Relaxed structures: Sc2C

Films of Sc2C were cut with (11-20) or (10-11) faces. Each has the bulk's composition, and bare surfaces. The in-plane lattice was held at the bulk's, and all atoms relaxed.

Sc2C (R-3m), relaxed in r2SCAN:
{"group": "R-3m", "cell": {"a": 3.335, "c": 16.553}, "sites": [["C", "3a", 0, 0, 0], ["Sc", "6c", 0, 0, 0.259]]}

The (11-20) surface of Sc2C (R-3m), 13.2 Å film, relaxed in r2SCAN:
24
Lattice="5.8443 -0.0118 0 -1.8924 5.4582 0 0 0 24.545" pbc="T T F"
Sc 0.74 1.442 6.537
Sc 3.212 4.004 6.537
C -0.946 2.729 6.671
C 0 0 7.976
Sc 4.025 1.401 8.149
Sc -0.073 4.046 8.149
Sc 0.85 1.324 9.786
C -0.946 2.729 9.813
Sc 3.102 4.122 9.786
C 0 0 11.397
Sc 4.045 1.41 11.457
Sc -0.093 4.036 11.457
Sc 0.854 1.307 13.088
C -0.946 2.729 13.148
Sc 3.098 4.139 13.088
C 0 0 14.732
Sc 4.048 1.393 14.759
Sc -0.096 4.054 14.759
Sc 0.873 1.317 16.396
Sc 3.079 4.13 16.396
C -0.946 2.729 16.569
C 0 0 17.874
Sc 4.158 1.275 18.008
Sc -0.206 4.172 18.008

The (11-20) surface of Sc2C (R-3m), 13.2 Å film, relaxed in PBEsol:
24
Lattice="5.8137 0 0 -1.8715 5.3981 0 0 0 24.545" pbc="T T F"
Sc 0.748 1.417 6.607
Sc 3.194 3.981 6.607
C -0.936 2.699 6.71
C 0 0 8.034
Sc 4.008 1.405 8.206
Sc -0.066 3.994 8.206
Sc 0.851 1.309 9.814
C -0.936 2.699 9.83
Sc 3.091 4.089 9.814
C 0 0 11.415
Sc 4.027 1.4 11.468
Sc -0.085 3.998 11.468
Sc 0.851 1.299 13.077
C -0.936 2.699 13.13
Sc 3.091 4.099 13.077
C 0 0 14.715
Sc 4.027 1.39 14.731
Sc -0.085 4.008 14.731
Sc 0.869 1.294 16.339
Sc 3.073 4.104 16.339
C -0.936 2.699 16.511
C 0 0 17.835
Sc 4.13 1.282 17.938
Sc -0.187 4.116 17.938

The (10-11) surface of Sc2C (R-3m), 14.1 Å film, relaxed in r2SCAN:
15
Lattice="5.8443 -0.0101 0 -0.9462 3.1983 0 0 0 25.7177" pbc="T T F"
Sc 0.744 0.22 6.516
C 4.991 1.477 7.209
Sc 3.127 2.664 7.916
Sc -0.08 1.715 9.318
C 3.955 2.909 9.995
Sc 3.108 0.92 10.772
Sc 4.813 3.163 12.126
C 3.961 1.172 12.859
Sc 2.163 2.379 13.592
Sc 4.814 1.424 14.946
C 3.02 2.633 15.723
Sc 2.157 0.638 16.4
Sc 3.848 2.878 17.802
C 2.93 0.867 18.509
Sc 1.333 2.134 19.201

The (10-11) surface of Sc2C (R-3m), 14.1 Å film, relaxed in PBEsol:
15
Lattice="5.8137 0 0 -0.9358 3.1631 0 0 0 25.7177" pbc="T T F"
Sc 0.73 0.216 6.6
C 4.937 1.46 7.259
Sc 3.099 2.637 7.99
Sc -0.085 1.695 9.352
C 3.935 2.884 10.029
Sc 3.09 0.914 10.794
Sc 4.792 3.138 12.139
C 3.942 1.166 12.859
Sc 2.156 2.358 13.579
Sc 4.795 1.418 14.924
C 3.014 2.611 15.689
Sc 2.155 0.638 16.366
Sc 3.85 2.859 17.728
C 2.948 0.872 18.459
Sc 1.341 2.117 19.117
